Relaxed structures: TiVP

In TiVP, every V atom was replaced by Mo, Ta or W. Each began in the structure of TiVP, and the atoms and the lattice relaxed within its symmetry.

TiTaP (Pmmn), held on the lattice of TiVP, relaxed in PBEsol:
{"group": "Pmmn", "origin": 2, "cell": {"a": 3.335, "b": 3.581, "c": 6.652}, "sites": [["P", "2a", 0.25, 0.25, 0.2141], ["Ta", "2b", 0.25, 0.75, 0.4943], ["Ti", "2a", 0.25, 0.25, 0.861]]}
